Computed properties of WPt5Zn4 (P4/mmm)

The starting structure is a calculated one from the Alexandria database (agm003639019).

Method
We optimised the atoms and lattice with plane-wave r2SCAN in our DFT code, keeping the symmetry. We then ran the hybrid HSE06 (our DFT code) on the result. For comparison we relaxed it with PBEsol (our DFT code) and the machine-learned potential PET-OMat-S.

Computing times, on virtual CPUs of a shared Intel Xeon server
Method | k-points | One run
r2SCAN (our DFT code) | 12×12×2 | 2.1 min on 1 CPU
r2SCAN (VASP) | 12×12×2 | not given
PBEsol (our DFT code) | 12×12×2 | 89 s on 1 CPU
OFR2 (VASP) | 12×12×2 | not given
r2SCAN+rVV10 (our DFT code) | 12×12×2 | 57 s on 1 CPU
HSE06 (our DFT code) | 11×11×2 | 47 s on 8 CPUs
PET-OMat-S | n/a | under 1 s on 1 CPU
One run is the wall time to compute the 10-atom cell from scratch, at fixed geometry with those k-points, plus any analysis of its bands, orbitals and charges, which differs between methods.

HSE06 tends to make a metal's bands too wide and its moments too large, so a GGA is often nearer to measurement. The density of states is a broadened average over interpolated bands, and can be 20% or more from the value at the Fermi level itself.

Properties
Property | r2SCAN | HSE06 | PBEsol | PET-OMat-S
Formation energy (eV/atom) | −0.535 | n/a | −0.500 | −0.492
Volume per atom (Å³) | 14.41 | n/a | 14.22 | 14.84
Bulk modulus (GPa) | n/a | n/a | 217 | 184
Density of states at E_F (states/eV per atom) | 0.32 | 0.25 | 0.33 | n/a
Shear modulus (GPa) | n/a | n/a | 89 | 69
Debye temperature from elasticity (K) | n/a | n/a | 319 | 284
Highest phonon at Γ (cm⁻¹) | n/a | n/a | 218 | 205

It has no band gap in r2SCAN, and the states at the Fermi level are mainly Pt d and W d. It has none in HSE06 either.

Stability
At 0 K, PBEsol finds no imaginary vibration at the zone centre, though PET-OMat-S finds it unstable, with imaginary vibration in a supercell of 40 atoms (down to 34i cm⁻¹).

Structure
The crystal is tetragonal (P4/mmm). Its primitive cell in extended XYZ format, in Å:
10
Lattice="2.8085 0 0 0 2.8085 0 0 0 18.2655" pbc="T T T"
Zn 0 0 3.794
Zn 0 0 14.471
Zn 0 0 7.35
Zn 0 0 10.915
W 0 0 0
Pt 1.404 1.404 9.133
Pt 1.404 1.404 1.914
Pt 1.404 1.404 16.352
Pt 1.404 1.404 5.572
Pt 1.404 1.404 12.694